Computed properties of CaZrNi2Sb2 (R3m)

The starting structure is that of TbNiSb (F-43m), with Tb replaced by equal parts of Ca and Zr in one ordered arrangement.

How was it computed?
VASP relaxed the cell in r2SCAN, with PBE PAW potentials (Ca_sv, Ni, Zr_sv, Sb), a 450 eV cutoff, Gaussian smearing of 0.02 eV. That geometry also served for LDA+U (VASP; U = 6.4 eV on Ni d). A copy was also relaxed with PBEsol (Quantum ESPRESSO) and the machine-learned potential SevenNet-l3i5.

Computing times, on virtual CPUs of a shared Intel Xeon server
Method | k-points | One run
r2SCAN (VASP) | 7×7×7 | not given
r2SCAN (GPAW) | 7×7×7 | 18 min on 8 CPUs
PBEsol (Quantum ESPRESSO) | 7×7×7 | not given
LDA+U (VASP) | 7×7×7 | not given
r2SCAN+rVV10 (VASP) | 7×7×7 | not given
SevenNet-l3i5 | n/a | under 1 s on 1 CPU
One run is the wall time to compute the 6-atom cell from scratch, at fixed geometry with those k-points, plus any analysis of its bands, orbitals and charges, which differs between methods.

The properties listed below are for a state with no moment on Ni. Spin-orbit coupling is left out of the properties listed below, though the crystal holds Sb.

Where are the atoms?
The crystal is trigonal (R3m). Its primitive cell in extended XYZ format, in Å:
6
Lattice="-2.1895 3.7923 0 2.1895 3.7923 0 2.1895 -1.2641 -7.3529" pbc="T T T"
Ca 0 2.528 -1.826
Ni 2.189 3.792 -3.006
Ni 2.189 1.264 -6.298
Zr 2.189 3.792 -5.467
Sb 0 2.528 -7.276
Sb 2.189 1.264 -3.701

What does the calculation predict?
Band gap (eV): r2SCAN gives 0.24, PBEsol gives 0.21, LDA+U gives 0.00
Formation energy (eV/atom): r2SCAN gives −0.812, PBEsol gives −0.763, SevenNet-l3i5 gives −0.741
Volume per atom (Å³): r2SCAN gives 20.35, PBEsol gives 19.71, SevenNet-l3i5 gives 20.66
Bulk modulus (GPa): SevenNet-l3i5 gives 86

What is known of its stability?
At 0 K, SevenNet-l3i5 finds no imaginary vibration in a supercell of 24 atoms.